Relaxed structures: Ga3AlPAs3

In Ga3AlPAs3, a fraction x of the P atoms was replaced by N. Every composition used one cell of 16 atoms with 2 of these sites, and the atoms and the lattice relaxed.

Ga3AlPAs3 (Pmm2), relaxed in r2SCAN (VASP):
{"group": "Pmm2", "cell": {"a": 3.971, "b": 7.946, "c": 5.616}, "sites": [["Al", "1d", 0.5, 0.5, 0.4864], ["As", "1a", 0, 0, 0.2506], ["As", "2h", 0.5, 0.2542, 0.7496], ["Ga", "1c", 0.5, 0, 0.5051], ["Ga", "2g", 0, 0.2562, 0.0043], ["P", "1b", 0, 0.5, 0.2502]]}

Ga6Al2PNAs6 (Amm2), relaxed in PBEsol (VASP):
{"group": "Amm2", "cell": {"a": 7.792, "b": 7.749, "c": 10.876}, "sites": [["Al", "4e", 0.5, 0.2129, 0.7762], ["As", "2a", 0, 0, 0.3736], ["As", "2a", 0, 0, 0.8752], ["As", "8f", 0.2661, 0.2485, 0.6265], ["Ga", "4c", 0.2595, 0, 0.4951], ["Ga", "4c", 0.2874, 0, 0.9892], ["Ga", "4d", 0, 0.2473, 0.2405], ["N", "2b", 0.5, 0, 0.8747], ["P", "2b", 0.5, 0, 0.3684]]}

Ga3AlNAs3 (Pmm2), relaxed in r2SCAN (VASP):
{"group": "Pmm2", "cell": {"a": 3.759, "b": 7.686, "c": 5.291}, "sites": [["Al", "1d", 0.5, 0.5, 0.419], ["As", "1a", 0, 0, 0.2506], ["As", "2h", 0.5, 0.2741, 0.7449], ["Ga", "1c", 0.5, 0, 0.532], ["Ga", "2g", 0, 0.2874, 0.0275], ["N", "1b", 0, 0.5, 0.2535]]}

Ga3AlNAs3 (Pmm2), relaxed in PBEsol (VASP):
{"group": "Pmm2", "cell": {"a": 3.751, "b": 7.683, "c": 5.281}, "sites": [["Al", "1d", 0.5, 0.5, 0.4144], ["As", "1a", 0, 0, 0.25], ["As", "2h", 0.5, 0.2753, 0.7446], ["Ga", "1c", 0.5, 0, 0.5348], ["Ga", "2g", 0, 0.2882, 0.0292], ["N", "1b", 0, 0.5, 0.2533]]}
